Relaxed structures from a DFT study of Ba on Ga's site in Ga2O3 (C2/m)

They can include metastable forms and reference structures, such as a clean host or a free molecule. Learned potentials proposed many of the starting structures, and made any amorphous part.

A periodic cell (BaGa31O48, charge -1), relaxed in r2SCAN:
80
Lattice="7.5168 1.5199 -5.6385 -6.1282 7.5993 -0.0024 4.7396 7.5993 5.6432" pbc="T T T"
O 3.387 6.119 -5.29
Ga 5.205 3.115 -4.594
Ga 5.289 6.11 -4.63
O 6.987 3.47 -4.442
O 0.783 7.117 -4.168
Ba 1.977 9.094 -3.969
Ga 2.119 5.945 -3.941
O 5.006 1.525 -3.458
O 4.906 7.644 -3.479
O 4.777 4.64 -3.423
O 2.612 3.039 -2.215
O 2.605 6.094 -2.164
O 8.685 7.627 -2.211
O 2.577 12.148 -2.242
O 2.885 9.123 -1.829
Ga 5.416 4.566 -1.7
Ga -0.645 6.083 -1.748
Ga 5.34 7.617 -1.688
Ga -0.671 9.137 -1.68
Ga 5.341 10.633 -1.661
Ga 5.423 13.716 -1.618
O 0.354 10.655 -1.483
O 0.334 4.557 -1.397
O 6.397 6.102 -1.423
O 0.341 7.619 -1.399
O 6.373 9.122 -1.388
O 6.368 12.154 -1.365
Ga 2.276 1.513 -1.129
Ga 8.306 6.066 -1.109
Ga 2.234 4.559 -1.039
Ga 8.297 9.124 -1.045
Ga 2.24 10.657 -0.97
Ga 2.245 7.6 -0.937
O -1.953 6.031 -0.415
O -1.954 9.216 -0.376
O 4.009 13.645 -0.398
O 4.114 4.557 -0.347
O 10.199 9.122 -0.34
O 4.145 7.533 -0.248
O 4.122 10.707 -0.247
O -3.837 7.624 0.063
O 8.114 7.604 0.301
O 2 12.147 0.317
O 2.046 3.073 0.351
O 2.038 6.084 0.378
O 8.117 10.62 0.365
O 2.019 9.121 0.485
Ga -2.163 7.614 0.975
Ga -2.209 10.654 1.044
Ga 3.798 15.126 1.041
Ga 3.927 6.07 1.077
Ga 3.886 9.127 1.111
Ga 3.925 12.159 1.081
O -0.328 4.68 1.386
O 5.82 6.046 1.376
O -0.303 7.648 1.365
O 5.787 9.091 1.37
O -0.305 10.663 1.364
O 5.821 12.059 1.426
Ga 0.686 3.172 1.634
Ga 6.777 7.574 1.585
Ga 0.717 12.159 1.649
Ga 0.699 6.151 1.664
Ga 0.667 9.16 1.724
Ga 6.805 10.568 1.684
O 3.57 4.57 2.235
O 3.542 7.584 2.247
O -2.577 9.121 2.177
O 3.312 13.584 2.228
O 3.53 10.641 2.271
O 1.248 15.228 3.285
O 1.088 12.162 3.427
O 1.126 9.135 3.482
Ga 4.02 7.617 4.007
Ga 4.03 10.641 4.046
O 5.065 9.119 4.248
O -1.087 13.718 4.342
Ga 0.903 13.729 4.491
Ga 0.746 10.678 4.601
O 2.596 10.722 5.231

A periodic cell (BaGa63O96, charge -1), relaxed in r2SCAN:
160
Lattice="0 -12.1589 0 10.8679 0 5.6456 -2.7772 -6.0795 11.2817" pbc="T T T"
O -0.34 -7.518 1.414
O -0.337 -4.639 1.413
Ga 0.69 -9.014 1.663
Ga 0.724 -6.079 1.693
Ga 0.698 -3.146 1.668
Ba 0.612 -12.163 1.776
O 3.558 -10.661 2.183
O 3.562 -7.605 2.213
O 3.562 -4.555 2.214
O 3.56 -1.499 2.182
O 1.193 -9.143 3.442
O 1.232 -6.079 3.449
O 1.203 -3.02 3.449
O 1.571 -12.158 3.887
Ga 3.958 -10.665 3.982
Ga 4.028 -7.606 3.986
Ga 4.026 -4.554 3.987
Ga 3.961 -1.502 3.981
O -1.029 -13.661 4.197
O -1.028 -10.659 4.187
O 4.993 -12.161 4.277
O 4.994 -9.145 4.255
O 5.008 -6.08 4.267
O 4.998 -3.018 4.255
Ga 6.917 -12.159 4.583
Ga 6.89 -9.099 4.553
Ga 0.836 -7.605 4.593
Ga 6.918 -6.075 4.595
Ga 0.838 -4.555 4.596
Ga 6.895 -3.056 4.559
Ga 0.871 -13.684 4.738
Ga 0.87 -10.632 4.737
O 8.72 -9.035 5.214
O 8.729 -3.118 5.22
O 8.811 -12.16 5.267
O 2.71 -7.597 5.307
O 8.808 -6.078 5.286
O 2.711 -4.562 5.309
O 2.776 -13.761 5.427
O 2.774 -10.554 5.428
O 6.74 -10.649 5.991
O 0.649 -9.111 6.018
O 6.737 -7.578 5.975
O 0.664 -6.08 5.962
O 6.74 -4.579 5.977
O 0.651 -3.046 6.021
O 6.737 -1.51 5.992
O 0.649 -12.158 6.164
Ga 8.571 -10.575 6.672
Ga 2.577 -9.106 6.739
Ga 8.632 -7.591 6.675
Ga 2.55 -6.079 6.688
Ga 8.635 -4.562 6.681
Ga 2.576 -3.047 6.739
Ga 8.568 -1.586 6.672
Ga 2.542 -12.155 6.774
O 10.365 -10.218 6.755
O 10.356 -1.94 6.809
O -1.681 -13.68 7.015
O -1.681 -10.64 7.009
O -1.68 -7.606 6.985
O -1.678 -4.554 6.979
O 4.446 -12.155 7.075
O 4.478 -9.095 7.08
O 4.453 -6.077 7.05
O 4.477 -3.059 7.078
Ga -0.689 -6.08 7.23
Ga -0.695 -15.199 7.314
Ga 5.436 -13.681 7.332
Ga 5.441 -10.631 7.332
Ga -0.695 -9.12 7.312
Ga 5.479 -7.579 7.335
Ga 5.478 -4.574 7.335
Ga -0.719 -12.16 7.391
O 8.391 -12.158 7.83
O 8.231 -6.078 7.846
O 2.189 -13.692 7.914
O 2.187 -10.621 7.914
O 8.159 -9.068 7.868
O 2.207 -7.592 7.858
O 2.205 -4.563 7.857
O 8.144 -3.093 7.873
O -0.102 -6.08 8.937
O -0.197 -15.184 9.075
O 5.964 -13.661 9.094
O -0.242 -12.16 9.145
O 5.968 -10.654 9.093
O -0.202 -9.137 9.074
O 5.941 -7.589 9.11
O 5.938 -4.567 9.109
Ga 8.768 -12.161 9.635
Ga 8.798 -9.129 9.594
Ga 2.728 -7.612 9.616
Ga 8.778 -6.081 9.597
Ga 2.729 -4.545 9.613
Ga 8.799 -3.03 9.592
Ga 2.672 -13.677 9.673
Ga 2.672 -10.637 9.673
O 3.709 -15.178 9.921
O 3.678 -12.157 9.937
O 3.71 -9.136 9.921
O 9.792 -7.601 9.886
O 3.694 -6.078 9.918
O 9.794 -4.559 9.881
Ga -0.489 -16.749 10.154
Ga 5.609 -15.191 10.242
Ga 5.609 -9.124 10.242
Ga -0.488 -7.572 10.151
Ga -0.572 -13.697 10.277
Ga 5.583 -12.158 10.255
Ga -0.574 -10.626 10.279
Ga 5.595 -6.076 10.265
O 1.405 -16.64 10.902
O 7.481 -15.183 10.939
O 1.324 -10.65 10.95
O 7.481 -9.137 10.938
O 1.402 -7.682 10.901
O 7.472 -6.08 10.942
O 1.325 -13.666 10.951
O 7.467 -12.159 10.955
O -0.496 -6.081 11.368
O -0.725 -15.184 11.65
O -0.727 -9.135 11.65
O 5.412 -13.673 11.655
O -0.736 -12.16 11.667
O 5.413 -10.643 11.655
O 5.414 -7.609 11.653
O 5.413 -4.548 11.654
Ga 1.149 -15.205 12.331
Ga 1.141 -12.159 12.345
Ga 1.149 -9.115 12.329
Ga 1.196 -6.08 12.264
Ga 7.281 -13.689 12.368
Ga 7.28 -10.634 12.369
Ga 7.285 -7.605 12.351
Ga 7.284 -4.556 12.356
O 3.047 -12.155 12.632
O 3.077 -6.077 12.631
O 3.061 -15.192 12.655
O 3.062 -9.12 12.656
Ga 4.056 -16.709 12.939
Ga 4.045 -13.667 12.927
Ga 4.048 -10.643 12.928
Ga 4.059 -7.603 12.939
O 6.936 -15.205 13.526
O 6.943 -12.162 13.519
O 6.939 -9.115 13.524
O 6.913 -6.083 13.492
O 4.495 -16.721 14.714
O 4.471 -13.654 14.698
O 4.48 -10.656 14.697
O 4.497 -7.597 14.714
Ga 7.391 -15.232 15.331
Ga 7.397 -12.162 15.303
Ga 7.391 -9.098 15.325
Ga 7.391 -6.085 15.27
O 8.44 -16.743 15.477
O 8.435 -7.585 15.502
O 8.384 -13.695 15.588
O 8.383 -10.631 15.589

A periodic cell (BaGa63O96, charge +3, atomic moments summing to 1.7 μB), relaxed in r2SCAN:
160
Lattice="0 -12.1589 0 10.8679 0 5.6456 -2.7772 -6.0795 11.2817" pbc="T T T"
O -0.115 -4.577 1.402
Ba 0.228 -1.142 1.357
Ga 0.602 -6.274 1.617
Ga 0.74 -9.258 1.671
Ga 1.568 -3.887 1.944
O 3.567 -10.618 2.212
O 3.568 -7.577 2.202
O 3.384 -4.512 2.223
O 3.65 -1.551 2.167
O 1.163 -11.486 3.111
O 1.661 -12.687 3.323
O 1.148 -9.039 3.446
O 1.176 -6.031 3.377
O 1.167 -3.067 3.514
Ga 4.026 -10.6 3.983
Ga 4.047 -7.575 3.974
Ga 4.007 -4.57 4.018
Ga 4.034 -1.53 3.975
O -0.957 -13.622 4.11
O 5.051 -6.05 4.227
O 5.013 -3.067 4.223
O 4.983 -12.143 4.261
O 5.038 -9.096 4.274
Ga 6.879 -12.127 4.527
Ga 6.938 -9.089 4.544
Ga 6.905 -3.074 4.545
Ga 0.821 -7.53 4.577
Ga 6.97 -6.057 4.593
Ga 0.771 -4.597 4.675
Ga 0.825 -13.798 4.831
Ga 0.766 -10.444 4.754
O 8.784 -12.241 5.3
O 2.674 -10.61 5.289
O 8.79 -9.115 5.257
O 2.707 -7.575 5.28
O 8.883 -6.046 5.292
O 2.676 -4.576 5.31
O 8.855 -2.962 5.328
O 2.737 -13.734 5.358
O 0.637 -12.138 5.924
O 6.758 -10.673 5.977
O 0.635 -9.032 6.04
O 6.784 -7.566 5.972
O 0.638 -6.079 5.975
O 6.83 -4.518 5.987
O 6.541 -1.532 5.95
O 0.618 -3.078 6.078
Ga 8.602 -10.618 6.639
Ga 2.521 -12.132 6.701
Ga 2.565 -9.085 6.703
Ga 8.636 -7.603 6.67
Ga 2.566 -6.075 6.7
Ga 8.793 -4.537 6.661
Ga 8.217 -1.54 6.659
O 10.535 -10.697 6.816
Ga 2.539 -3.073 6.753
O -1.65 -13.657 6.937
O 4.394 -12.105 7.031
O -1.65 -10.617 6.959
O 4.461 -9.101 7.018
O 10.531 -7.768 6.986
O -1.714 -7.571 7.037
O 4.479 -6.067 6.999
O -1.721 -4.541 7.03
O 4.423 -3.091 7.032
Ga 5.263 -13.671 7.343
Ga -0.685 -12.139 7.309
Ga 5.446 -10.621 7.309
Ga -0.718 -9.077 7.325
Ga 5.469 -7.586 7.302
Ga -0.711 -6.053 7.258
Ga 5.498 -4.564 7.299
Ga -0.742 -15.193 7.373
O 8.436 -12.21 7.816
O 2.129 -10.612 7.84
O 8.255 -9.132 7.826
O 2.201 -7.581 7.843
O 8.386 -6.041 7.815
O 8.471 -2.985 7.828
O 2.157 -13.663 7.855
O 2.164 -4.581 7.866
O 5.954 -13.66 9.039
O -0.188 -6.016 8.997
O -0.248 -15.202 9.118
O -0.217 -12.14 9.076
O 5.97 -10.646 9.065
O -0.225 -9.084 9.085
O 5.962 -7.587 9.07
O 5.997 -4.534 9.065
Ga 2.65 -13.668 9.63
Ga 8.792 -12.132 9.635
Ga 2.668 -10.639 9.6
Ga 8.759 -9.072 9.587
Ga 2.757 -7.585 9.586
Ga 8.756 -6.047 9.61
Ga 2.677 -4.544 9.628
Ga 8.827 -2.995 9.64
O 9.798 -10.601 9.822
O 3.678 -15.174 9.872
O 3.663 -12.154 9.896
O 3.69 -9.136 9.888
O 9.769 -7.563 9.898
O 3.705 -6.049 9.889
O 9.764 -4.537 9.937
Ga -0.455 -7.509 10.14
Ga 5.58 -15.176 10.218
Ga -0.577 -13.674 10.246
Ga 5.573 -12.152 10.228
Ga -0.572 -10.614 10.216
Ga 5.59 -9.116 10.222
Ga 5.591 -6.057 10.22
Ga -0.548 -16.736 10.279
O 1.366 -16.671 10.938
O 7.476 -15.141 10.91
O 1.309 -13.662 10.922
O 7.477 -12.153 10.913
O 1.336 -10.643 10.935
O 7.465 -9.11 10.925
O 1.406 -7.611 10.862
O 7.448 -6.058 10.936
O -0.625 -6.105 11.514
O -0.728 -15.204 11.65
O 5.396 -13.648 11.623
O 5.423 -10.64 11.62
O 5.398 -7.593 11.624
O 5.404 -4.518 11.617
O -0.755 -12.154 11.653
O -0.686 -9.12 11.659
Ga 1.279 -9.054 12.183
Ga 1.161 -15.188 12.33
Ga 7.278 -13.657 12.319
Ga 1.15 -12.185 12.29
Ga 7.295 -10.613 12.319
Ga 7.264 -7.581 12.315
Ga 1.145 -6.048 12.314
Ga 7.26 -4.534 12.319
O 3.064 -6.065 12.648
O 3.065 -15.165 12.652
O 3.034 -12.117 12.672
O 3.103 -9.131 12.664
Ga 4.051 -16.694 12.91
Ga 4.052 -13.644 12.93
Ga 4.109 -10.644 12.932
Ga 4.071 -7.578 12.934
O 6.945 -15.174 13.484
O 6.951 -12.135 13.465
O 6.931 -9.095 13.489
O 6.882 -6.059 13.48
O 4.525 -16.705 14.693
O 4.547 -13.642 14.701
O 4.588 -10.634 14.707
O 4.499 -7.6 14.727
Ga 7.409 -12.13 15.237
Ga 7.329 -6.066 15.236
Ga 7.374 -15.162 15.265
Ga 7.398 -9.087 15.256
O 8.392 -13.657 15.542
O 8.393 -10.603 15.535
O 8.382 -7.554 15.648
O 8.327 -16.713 15.668

A periodic cell (BaGa63O96, atomic moments summing to 0.9 μB), relaxed in r2SCAN:
160
Lattice="0 -12.1589 0 10.8679 0 5.6456 -2.7772 -6.0795 11.2817" pbc="T T T"
O -0.323 -7.534 1.408
O -0.323 -4.613 1.409
Ga 0.704 -9.022 1.66
Ga 0.725 -6.072 1.685
Ga 0.705 -3.123 1.662
Ba 0.722 -12.133 1.919
O 3.541 -10.671 2.199
O 3.559 -7.609 2.221
O 3.558 -4.554 2.222
O 3.539 -1.493 2.198
O 1.229 -6.081 3.443
O 1.176 -9.16 3.452
O 1.18 -3.005 3.457
O 1.599 -12.164 3.96
Ga 3.997 -10.65 3.989
Ga 4.038 -7.602 3.991
Ga 4.038 -4.561 3.992
Ga 3.995 -1.514 3.988
O -1.015 -13.651 4.203
O -1.014 -10.672 4.197
O 5.005 -12.162 4.281
O 5.015 -9.134 4.264
O 5.025 -6.081 4.274
O 5.015 -3.028 4.263
Ga 6.927 -12.159 4.581
Ga 6.916 -9.101 4.564
Ga 0.841 -7.595 4.594
Ga 6.935 -6.076 4.596
Ga 0.841 -4.568 4.596
Ga 6.915 -3.056 4.567
Ga 0.84 -13.745 4.803
Ga 0.838 -10.579 4.805
O 8.756 -9.053 5.233
O 8.759 -3.103 5.236
O 8.817 -12.16 5.264
O 2.711 -7.606 5.304
O 8.823 -6.079 5.29
O 2.712 -4.556 5.307
O 2.761 -13.748 5.411
O 2.761 -10.572 5.409
O 6.754 -10.647 5.993
O 0.65 -9.093 6.048
O 6.756 -7.586 5.986
O 0.67 -6.082 5.968
O 6.757 -4.571 5.987
O 6.754 -1.512 5.992
O 0.651 -3.069 6.051
O 0.654 -12.159 6.153
Ga 8.593 -10.597 6.656
Ga 2.582 -9.1 6.749
Ga 8.645 -7.59 6.679
Ga 2.551 -6.08 6.693
Ga 8.644 -4.563 6.687
Ga 8.597 -1.566 6.657
Ga 2.555 -12.158 6.795
O 10.422 -10.307 6.757
Ga 2.581 -3.058 6.752
O 10.424 -1.832 6.79
O -1.675 -13.684 7.011
O -1.675 -10.639 7.008
O -1.681 -7.604 6.99
O 4.456 -6.078 7.041
O -1.68 -4.56 6.988
O 4.457 -12.157 7.065
O 4.48 -9.103 7.066
O 4.48 -3.052 7.065
Ga -0.684 -6.083 7.239
Ga -0.706 -15.208 7.34
Ga 5.453 -13.68 7.33
Ga 5.453 -10.634 7.331
Ga -0.705 -9.115 7.338
Ga 5.475 -7.583 7.329
Ga 5.475 -4.573 7.33
Ga -0.72 -12.161 7.394
O 8.414 -12.159 7.831
O 2.192 -13.696 7.911
O 2.193 -10.62 7.91
O 8.233 -9.093 7.862
O 2.21 -7.59 7.866
O 8.263 -6.079 7.852
O 2.209 -4.57 7.866
O 8.224 -3.067 7.866
O -0.108 -6.084 8.955
O -0.185 -15.19 9.09
O 5.966 -13.664 9.093
O -0.22 -12.162 9.142
O 5.969 -10.653 9.092
O -0.188 -9.137 9.089
O 5.951 -7.595 9.1
O 5.949 -4.563 9.1
Ga 8.762 -12.162 9.637
Ga 8.808 -9.134 9.609
Ga 2.721 -7.609 9.626
Ga 8.787 -6.084 9.61
Ga 2.722 -4.553 9.626
Ga 8.81 -3.031 9.608
Ga 2.671 -13.681 9.676
Ga 2.671 -10.636 9.675
O 3.703 -15.185 9.922
O 3.674 -12.159 9.931
O 3.705 -9.134 9.921
O 9.8 -7.606 9.897
O 3.697 -6.081 9.921
O 9.8 -4.561 9.897
Ga -0.505 -16.753 10.167
Ga 5.605 -15.192 10.241
Ga 5.606 -9.125 10.241
Ga -0.505 -7.576 10.167
Ga -0.563 -13.694 10.28
Ga 5.577 -12.16 10.253
Ga -0.566 -10.63 10.281
Ga 5.598 -6.079 10.255
O 1.392 -16.668 10.918
O 7.485 -15.181 10.937
O 7.485 -9.142 10.936
O 1.391 -7.655 10.917
O 7.473 -6.082 10.94
O 1.328 -13.672 10.96
O 7.466 -12.162 10.953
O 1.328 -10.648 10.958
O -0.556 -6.083 11.396
O 5.41 -10.644 11.65
O 5.416 -7.612 11.645
O 5.415 -4.549 11.646
O -0.719 -15.192 11.655
O 5.409 -13.675 11.65
O -0.731 -12.16 11.665
O -0.721 -9.129 11.653
Ga 1.153 -15.208 12.339
Ga 1.15 -9.115 12.339
Ga 7.285 -7.604 12.347
Ga 1.201 -6.082 12.261
Ga 7.284 -4.561 12.35
Ga 7.28 -13.688 12.36
Ga 1.147 -12.16 12.354
Ga 7.279 -10.636 12.361
O 3.053 -12.157 12.646
O 3.08 -6.079 12.648
O 3.061 -15.198 12.666
O 3.06 -9.117 12.665
Ga 4.069 -16.712 12.941
Ga 4.05 -13.672 12.934
Ga 4.051 -10.64 12.934
Ga 4.07 -7.604 12.94
O 6.933 -15.203 13.513
O 6.945 -12.162 13.513
O 6.934 -9.12 13.511
O 6.908 -6.084 13.492
O 4.507 -16.718 14.717
O 4.496 -13.659 14.704
O 4.499 -10.655 14.704
O 4.508 -7.6 14.716
Ga 7.396 -15.22 15.307
Ga 7.402 -12.164 15.295
Ga 7.396 -9.107 15.304
Ga 7.401 -6.085 15.268
O 8.436 -16.734 15.47
O 8.433 -7.594 15.482
O 8.396 -13.692 15.579
O 8.393 -10.635 15.579

A periodic cell (BaGa63O96, charge +2, atomic moments summing to 0.9 μB), relaxed in r2SCAN:
160
Lattice="0 -12.1589 0 10.8679 0 5.6456 -2.7772 -6.0795 11.2817" pbc="T T T"
O -0.115 -4.587 1.408
Ba 0.212 -1.012 1.366
Ga 0.616 -6.28 1.634
Ga 0.68 -9.306 1.674
Ga 1.543 -3.839 1.929
O 3.617 -10.616 2.213
O 3.574 -7.574 2.206
O 3.364 -4.503 2.216
O 3.686 -1.555 2.151
O 1.267 -11.452 3.146
O 1.656 -12.711 3.378
O 1.148 -9.03 3.449
O 1.178 -6.041 3.394
O 1.169 -3.069 3.522
Ga 4.032 -10.597 3.993
Ga 4.049 -7.574 3.978
Ga 3.996 -4.563 4.007
Ga 4.024 -1.524 3.963
O -0.975 -13.613 4.12
O 5.044 -6.041 4.225
O 5.005 -3.064 4.223
O 4.987 -12.143 4.268
O 5.047 -9.091 4.28
Ga 6.89 -12.124 4.535
Ga 6.951 -9.086 4.556
Ga 0.819 -7.539 4.581
Ga 6.965 -6.055 4.6
Ga 6.896 -3.067 4.551
Ga 0.744 -10.443 4.738
Ga 0.773 -4.597 4.675
Ga 0.822 -13.776 4.825
O 8.789 -12.247 5.302
O 2.684 -10.598 5.302
O 8.801 -9.104 5.254
O 2.714 -7.574 5.286
O 8.879 -6.046 5.295
O 2.678 -4.575 5.311
O 8.851 -2.967 5.333
O 2.751 -13.729 5.37
O 0.644 -12.128 5.947
O 6.782 -10.669 5.979
O 0.639 -9.033 6.045
O 6.783 -7.557 5.971
O 0.642 -6.079 5.981
O 6.825 -4.515 5.991
O 6.541 -1.542 5.951
O 0.623 -3.066 6.077
Ga 2.528 -12.124 6.704
Ga 8.643 -10.606 6.676
Ga 2.575 -9.089 6.698
Ga 8.647 -7.605 6.664
Ga 2.567 -6.076 6.699
Ga 8.794 -4.534 6.667
Ga 2.54 -3.067 6.749
Ga 8.217 -1.543 6.667
O -1.654 -13.654 6.953
O 4.408 -12.097 7.041
O 10.472 -10.715 6.992
O -1.663 -10.617 7.006
O 4.474 -9.105 7.025
O 10.528 -7.76 7
O -1.715 -7.568 7.04
O 4.48 -6.069 7.003
O -1.712 -4.537 7
O 4.424 -3.092 7.038
Ga 5.263 -13.671 7.343
Ga -0.681 -12.136 7.317
Ga 5.476 -10.618 7.313
Ga -0.717 -9.076 7.323
Ga 5.476 -7.587 7.304
Ga -0.71 -6.049 7.263
Ga 5.495 -4.566 7.302
Ga -0.738 -15.191 7.374
O 8.344 -12.223 7.835
O 8.196 -9.098 7.837
O 2.212 -7.585 7.84
O 8.376 -6.038 7.814
O 8.463 -2.991 7.834
O 2.167 -13.657 7.859
O 2.141 -10.609 7.85
O 2.171 -4.578 7.863
O 5.939 -13.663 9.046
O -0.163 -6.022 8.991
O -0.224 -15.193 9.115
O -0.215 -12.145 9.088
O 5.965 -10.643 9.077
O -0.221 -9.085 9.083
O 5.95 -7.58 9.076
O 5.992 -4.533 9.067
Ga 2.647 -13.668 9.635
Ga 8.78 -12.121 9.632
Ga 2.673 -10.637 9.609
Ga 8.751 -9.068 9.585
Ga 2.761 -7.582 9.581
Ga 8.756 -6.047 9.609
Ga 2.673 -4.54 9.628
Ga 8.831 -2.992 9.644
O 3.676 -15.172 9.877
O 3.661 -12.155 9.908
O 9.755 -10.59 9.901
O 3.693 -9.133 9.893
O 9.762 -7.561 9.906
O 3.704 -6.044 9.886
O 9.766 -4.538 9.928
Ga -0.451 -7.508 10.143
Ga 5.578 -15.179 10.221
Ga 5.574 -12.151 10.232
Ga -0.574 -10.612 10.215
Ga 5.59 -9.112 10.228
Ga 5.589 -6.051 10.228
Ga -0.561 -16.733 10.269
Ga -0.582 -13.682 10.261
O 1.364 -16.664 10.932
O 7.473 -15.141 10.912
O 1.309 -13.661 10.93
O 7.468 -12.157 10.926
O 1.335 -10.641 10.937
O 7.456 -9.102 10.937
O 1.414 -7.614 10.853
O 7.448 -6.054 10.934
O -0.61 -6.099 11.507
O 5.393 -13.648 11.623
O 5.422 -10.639 11.628
O -0.685 -9.105 11.645
O 5.392 -7.59 11.626
O 5.401 -4.516 11.62
O -0.746 -15.213 11.662
O -0.754 -12.158 11.656
Ga 1.287 -9.05 12.181
Ga 1.146 -15.188 12.33
Ga 7.277 -13.655 12.327
Ga 1.143 -12.179 12.296
Ga 7.293 -10.612 12.326
Ga 7.26 -7.58 12.319
Ga 1.15 -6.045 12.315
Ga 7.261 -4.534 12.327
O 3.063 -15.16 12.646
O 3.072 -6.061 12.636
O 3.032 -12.115 12.676
O 3.113 -9.136 12.658
Ga 4.048 -16.687 12.913
Ga 4.049 -13.643 12.931
Ga 4.112 -10.646 12.94
Ga 4.066 -7.577 12.938
O 6.935 -15.169 13.484
O 6.939 -12.133 13.476
O 6.925 -9.093 13.5
O 6.873 -6.065 13.477
O 4.526 -16.7 14.694
O 4.54 -13.636 14.702
O 4.58 -10.633 14.716
O 4.494 -7.599 14.728
Ga 7.41 -12.133 15.243
Ga 7.342 -6.053 15.235
Ga 7.396 -15.184 15.267
Ga 7.401 -9.081 15.268
O 8.37 -16.72 15.544
O 8.393 -13.659 15.542
O 8.39 -10.603 15.549
O 8.387 -7.552 15.653

A periodic cell (BaGa63O96, charge +1, atomic moments summing to 1.7 μB), relaxed in r2SCAN:
160
Lattice="0 -12.1589 0 10.8679 0 5.6456 -2.7772 -6.0795 11.2817" pbc="T T T"
O -0.331 -7.508 1.409
O -0.307 -4.584 1.396
Ga 0.715 -8.973 1.658
Ga 0.725 -6.054 1.683
Ga 0.762 -3.129 1.654
Ba 0.726 -12.022 1.937
O 3.53 -10.671 2.197
O 3.556 -7.609 2.219
O 3.551 -4.554 2.218
O 3.543 -1.497 2.192
O 1.17 -9.159 3.448
O 1.225 -6.075 3.441
O 1.171 -2.99 3.443
O 1.608 -12.179 3.957
Ga 3.992 -10.642 3.988
Ga 4.037 -7.599 3.989
Ga 4.029 -4.561 3.989
Ga 3.987 -1.513 3.986
O -0.995 -13.64 4.161
O -1.008 -10.666 4.187
O 4.992 -12.158 4.279
O 5.013 -9.131 4.263
O 5.024 -6.077 4.273
O 5.005 -3.029 4.261
Ga 6.902 -12.152 4.571
Ga 6.913 -9.093 4.555
Ga 0.843 -7.59 4.593
Ga 6.933 -6.072 4.593
Ga 0.838 -4.567 4.599
Ga 6.897 -3.055 4.565
Ga 0.839 -13.742 4.808
Ga 0.836 -10.577 4.814
O 8.751 -9.049 5.229
O 8.745 -3.087 5.24
O 8.798 -12.153 5.269
O 2.708 -7.604 5.304
O 8.825 -6.069 5.287
O 2.703 -4.554 5.304
O 2.758 -13.751 5.413
O 2.751 -10.57 5.405
O 6.744 -10.646 5.994
O 0.646 -9.088 6.048
O 6.757 -7.579 5.983
O 0.665 -6.083 5.97
O 6.762 -4.561 5.994
O 0.645 -3.07 6.043
O 6.73 -1.505 5.992
O 0.651 -12.156 6.146
O 10.476 -1.817 6.65
Ga 8.566 -1.534 6.616
Ga 8.573 -10.576 6.651
O 10.408 -10.253 6.747
Ga 8.639 -7.576 6.673
Ga 2.55 -6.08 6.696
Ga 8.652 -4.559 6.676
Ga 2.547 -12.157 6.801
Ga 2.581 -9.096 6.751
Ga 2.578 -3.06 6.754
O -1.67 -13.687 6.991
O -1.672 -10.642 6.999
O 4.453 -6.078 7.042
O -1.68 -4.564 6.99
O 4.444 -12.152 7.066
O 4.476 -9.098 7.066
O -1.698 -7.606 7.052
O 4.472 -3.06 7.068
Ga -0.685 -6.085 7.238
Ga -0.707 -15.212 7.339
Ga 5.426 -13.68 7.332
Ga 5.44 -10.631 7.331
Ga -0.707 -9.119 7.335
Ga 5.477 -7.581 7.328
Ga 5.472 -4.576 7.33
Ga -0.724 -12.166 7.39
O 8.468 -12.156 7.814
O 8.271 -6.062 7.85
O 8.319 -3.019 7.843
O 2.184 -13.698 7.912
O 2.181 -10.615 7.911
O 8.237 -9.08 7.861
O 2.201 -7.588 7.87
O 2.195 -4.573 7.868
O -0.151 -6.103 8.968
O -0.196 -15.197 9.09
O 5.982 -13.664 9.083
O -0.225 -12.166 9.136
O 5.985 -10.657 9.086
O -0.232 -9.128 9.096
O 5.961 -7.594 9.097
O 5.975 -4.556 9.094
Ga 8.766 -12.156 9.633
Ga 8.815 -9.126 9.607
Ga 2.743 -7.605 9.622
Ga 8.792 -6.076 9.607
Ga 2.724 -4.55 9.625
Ga 8.82 -3.019 9.616
Ga 2.672 -13.682 9.676
Ga 2.677 -10.636 9.674
O 3.709 -15.184 9.917
O 3.68 -12.16 9.924
O 3.715 -9.136 9.917
O 9.798 -7.598 9.916
O 3.71 -6.073 9.916
O 9.802 -4.553 9.892
Ga -0.503 -16.757 10.168
Ga 5.61 -15.19 10.237
Ga 5.58 -12.161 10.248
Ga 5.614 -9.127 10.235
Ga -0.457 -7.582 10.193
Ga 5.607 -6.075 10.249
Ga -0.561 -13.698 10.277
Ga -0.564 -10.641 10.278
O 1.392 -16.671 10.916
O 7.492 -15.178 10.93
O 7.473 -12.164 10.945
O 7.493 -9.14 10.936
O 1.414 -7.656 10.917
O 7.481 -6.083 10.944
O 1.327 -13.675 10.956
O 1.331 -10.646 10.952
O -0.548 -6.091 11.407
O 5.414 -13.676 11.646
O 5.42 -10.645 11.647
O -0.697 -9.127 11.643
O 5.423 -7.611 11.644
O 5.427 -4.552 11.646
O -0.719 -15.196 11.655
O -0.732 -12.158 11.662
Ga 1.156 -15.209 12.337
Ga 1.149 -12.162 12.35
Ga 7.286 -10.644 12.349
Ga 1.178 -9.12 12.34
Ga 7.285 -7.607 12.329
Ga 1.215 -6.082 12.269
Ga 7.289 -4.564 12.347
Ga 7.281 -13.692 12.357
O 3.054 -12.156 12.642
O 3.091 -6.077 12.649
O 3.063 -15.2 12.664
O 3.076 -9.119 12.667
Ga 4.078 -16.709 12.938
Ga 4.051 -13.672 12.929
Ga 4.063 -10.646 12.933
Ga 4.081 -7.602 12.942
O 6.941 -15.209 13.511
O 6.953 -12.166 13.507
O 6.943 -9.117 13.508
O 6.923 -6.1 13.5
O 4.512 -16.716 14.717
O 4.499 -13.653 14.7
O 4.508 -10.649 14.705
O 4.508 -7.597 14.722
Ga 7.396 -15.225 15.305
Ga 7.402 -12.179 15.289
Ga 7.352 -9.156 15.291
Ga 7.365 -6.069 15.272
O 8.427 -16.747 15.494
O 8.397 -13.701 15.582
O 8.388 -10.645 15.579
O 8.36 -7.615 15.697
